Tetragonal KNaTa2O6 from first principles

The starting structure is that of KTaO3 (Pm-3m), with 1/2 of the K replaced by Na in one ordered arrangement.

Method
The geometry is from PBE (VASP, 520 eV cutoff) under symmetry constraints. Single-point runs followed with the hybrid PBE0@PBE (GPAW) and rSCAN (VASP). Values from the machine-learned potential SevenNet-0 follow a separate relaxation.

Properties
Band gap (eV): PBE gives 2.19, PBE0@PBE gives 4.62, rSCAN gives 2.60
Formation energy (eV/atom): PBE gives −2.663, SevenNet-0 gives −2.688
Volume per atom (Å³): PBE gives 12.84, SevenNet-0 gives 12.86
Bulk modulus (GPa): PBE gives 192, SevenNet-0 gives 189
Mean electronic permittivity: PBE gives 5.35
Shear modulus (GPa): PBE gives 114, SevenNet-0 gives 106
Highest TO phonon at Γ (cm⁻¹): PBE gives 847, SevenNet-0 gives 826

In PBE the gap is indirect; the valence edge is mainly O p; the conduction edge is mainly Ta d.

Stability
At 0 K, PBE finds it unstable, with imaginary vibration at the zone centre (down to 50i cm⁻¹).

Structure
The crystal is tetragonal (P4/mmm). Its primitive cell in POSCAR format:
KNaTa2O6
1.0
0 -2.8316 2.8316
0 2.8316 2.8316
-8.0062 0 0
O Na K Ta
6 1 1 2
Direct
0 0.5 0.7553
0 0 0
0.5 0 0.7553
0 0.5 0.2447
0 0 0.5
0.5 0 0.2447
0.5 0.5 0
0.5 0.5 0.5
0 0 0.7525
0 0 0.2475

Ta has 6 O at 1.98 to 2.02 Å.

Computing times, on virtual CPUs of a shared server
Method | k-points | One run
PBE (VASP) | 7×7×3 | not given
rSCAN (VASP) | 7×7×3 | not given
PBE0@PBE (GPAW) | 4×4×2 | 2.6 min on 4 CPUs
SevenNet-0 | n/a | under 1 s on 1 CPU
One run is the wall time to compute the 10-atom cell from scratch, at fixed geometry with those k-points, plus any analysis of its bands, orbitals and charges, which differs between methods.